Relaxed structures: Cs2InCl5

In Cs2InCl5, a fraction x of the Cl atoms was replaced by Br. Every composition used one cell of 8 atoms with 5 of these sites, and the atoms and the lattice relaxed.

Cs2InCl5 (I4mm), relaxed in PBEsol (VASP):
{"group": "I4mm", "cell": {"a": 7.642, "c": 9.628}, "sites": [["Cl", "2a", 0, 0, 0.0382], ["Cl", "8c", 0.2243, 0.2243, 0.7376], ["Cs", "4b", 0, 0.5, 0.497], ["In", "2a", 0, 0, 0.7902]]}

Cs2InCl5 (I4mm), relaxed in SG4 (VASP):
{"group": "I4mm", "cell": {"a": 7.762, "c": 9.769}, "sites": [["Cl", "2a", 0, 0, 0.0344], ["Cl", "8c", 0.2208, 0.2208, 0.7376], ["Cs", "4b", 0, 0.5, 0.4989], ["In", "2a", 0, 0, 0.7898]]}

Cs2InCl5 (I4mm), relaxed in HSE06 (VASP):
{"group": "I4mm", "cell": {"a": 7.86, "c": 9.841}, "sites": [["Cl", "2a", 0, 0, 0.0328], ["Cl", "8c", 0.2183, 0.2183, 0.7378], ["Cs", "4b", 0, 0.5, 0.4993], ["In", "2a", 0, 0, 0.7901]]}

Cs2InCl5 (I4mm), relaxed in PBE0 (VASP):
{"group": "I4mm", "cell": {"a": 7.852, "c": 9.826}, "sites": [["Cl", "2a", 0, 0, 0.033], ["Cl", "8c", 0.2185, 0.2185, 0.7377], ["Cs", "4b", 0, 0.5, 0.4993], ["In", "2a", 0, 0, 0.7901]]}

Cs2InBr2Cl3 (Fmm2), relaxed in PBEsol (VASP):
{"group": "Fmm2", "cell": {"a": 10.876, "b": 11.019, "c": 9.941}, "sites": [["Br", "8d", 0.2387, 0, 0.2535], ["Cl", "4a", 0, 0, 0.9692], ["Cl", "8c", 0, 0.2183, 0.2699], ["Cs", "8b", 0.25, 0.25, 0.0007], ["In", "4a", 0, 0, 0.21]]}

Cs2InBr2Cl3 (Fmm2), relaxed in PBE0 (VASP) (doubtful: it relaxed to a cell whose proportions differ from the given one's by over 8%):
{"group": "Fmm2", "cell": {"a": 10.836, "b": 11.833, "c": 10.596}, "sites": [["Br", "8c", 0, 0.2286, 0.7745], ["Cl", "4a", 0, 0, 0.0131], ["Cl", "8d", 0.2028, 0, 0.691], ["Cs", "8b", 0.25, 0.25, 0.0207], ["In", "4a", 0, 0, 0.787]]}

Cs2InBr3Cl2 (Cm), relaxed in PBEsol (VASP):
{"group": "Cm", "cell": {"a": 9.971, "b": 11.044, "c": 7.447, "beta": 131.9}, "sites": [["Br", "2a", 0.0001, 0.5, 0.5427], ["Br", "4b", 0.2468, 0.2653, 0.0069], ["Cl", "2a", 0.0233, 0, 0.9839], ["Cl", "2a", 0.4609, 0.5, 0.4419], ["Cs", "4b", 0.2506, 0.2571, 0.5066], ["In", "2a", 0.2934, 0.5, 0.0044]]}

Cs2InBr3Cl2 (Cm), relaxed in SG4 (VASP):
{"group": "Cm", "cell": {"a": 10.117, "b": 11.281, "c": 7.541, "beta": 131.95}, "sites": [["Br", "2a", 0.0006, 0.5, 0.5517], ["Br", "4b", 0.2514, 0.2686, 0.0065], ["Cl", "2a", 0.0195, 0, 0.9841], ["Cl", "2a", 0.4484, 0.5, 0.4313], ["Cs", "4b", 0.2543, 0.2596, 0.5081], ["In", "2a", 0.2926, 0.5, 0.0037]]}

Cs2InBr3Cl2 (Cm), relaxed in HSE06 (VASP) (doubtful: this method may have relaxed the cell to another structure than the given one):
{"group": "Cm", "cell": {"a": 10.398, "b": 11.772, "c": 7.603, "beta": 133.0}, "sites": [["Br", "2a", 0.4901, 0, 0.5636], ["Br", "4b", 0.2678, 0.2721, 0.0068], ["Cl", "2a", 0.0148, 0, 0.9901], ["Cl", "2a", 0.4157, 0.5, 0.4146], ["Cs", "4b", 0.2628, 0.2602, 0.5077], ["In", "2a", 0.2907, 0.5, 0.0027]]}

Cs2InBr3Cl2 (Cm), relaxed in PBE0 (VASP):
{"group": "Cm", "cell": {"a": 10.26, "b": 11.554, "c": 7.606, "beta": 132.23}, "sites": [["Br", "2a", 0.4984, 0, 0.56], ["Br", "4b", 0.2587, 0.2708, 0.0063], ["Cl", "2a", 0.0178, 0, 0.9885], ["Cl", "2a", 0.4333, 0.5, 0.4218], ["Cs", "4b", 0.2568, 0.2597, 0.5067], ["In", "2a", 0.2921, 0.5, 0.0035]]}

Cs2InBr4Cl (I4mm), relaxed in PBEsol (VASP):
{"group": "I4mm", "cell": {"a": 7.869, "c": 10.071}, "sites": [["Br", "8c", 0.232, 0.232, 0.7397], ["Cl", "2a", 0, 0, 0.0301], ["Cs", "4b", 0, 0.5, 0.4959], ["In", "2a", 0, 0, 0.792]]}

Cs2InBr4Cl (I4mm), relaxed in HSE06 (VASP):
{"group": "I4mm", "cell": {"a": 8.122, "c": 10.284}, "sites": [["Br", "8c", 0.2251, 0.2251, 0.74], ["Cl", "2a", 0, 0, 0.0249], ["Cs", "4b", 0, 0.5, 0.4978], ["In", "2a", 0, 0, 0.7921]]}

Cs2InBr4Cl (I4mm), relaxed in PBE0 (VASP):
{"group": "I4mm", "cell": {"a": 8.107, "c": 10.264}, "sites": [["Br", "8c", 0.2254, 0.2254, 0.74], ["Cl", "2a", 0, 0, 0.0253], ["Cs", "4b", 0, 0.5, 0.4976], ["In", "2a", 0, 0, 0.7922]]}

Cs2InBr5 (I4mm), relaxed in PBEsol (VASP):
{"group": "I4mm", "cell": {"a": 7.979, "c": 10.092}, "sites": [["Br", "2a", 0, 0, 0.0424], ["Br", "8c", 0.2288, 0.2288, 0.7375], ["Cs", "4b", 0, 0.5, 0.4946], ["In", "2a", 0, 0, 0.7911]]}

Cs2InBr5 (I4mm), relaxed in SG4 (VASP):
{"group": "I4mm", "cell": {"a": 8.079, "c": 10.229}, "sites": [["Br", "2a", 0, 0, 0.0388], ["Br", "8c", 0.2258, 0.2258, 0.7378], ["Cs", "4b", 0, 0.5, 0.4958], ["In", "2a", 0, 0, 0.7908]]}

Cs2InBr5 (I4mm), relaxed in HSE06 (VASP):
{"group": "I4mm", "cell": {"a": 8.22, "c": 10.342}, "sites": [["Br", "2a", 0, 0, 0.0359], ["Br", "8c", 0.2224, 0.2224, 0.738], ["Cs", "4b", 0, 0.5, 0.4971], ["In", "2a", 0, 0, 0.7907]]}

Cs2InBr5 (I4mm), relaxed in PBE0 (VASP):
{"group": "I4mm", "cell": {"a": 8.203, "c": 10.314}, "sites": [["Br", "2a", 0, 0, 0.0365], ["Br", "8c", 0.2228, 0.2228, 0.738], ["Cs", "4b", 0, 0.5, 0.4967], ["In", "2a", 0, 0, 0.7908]]}
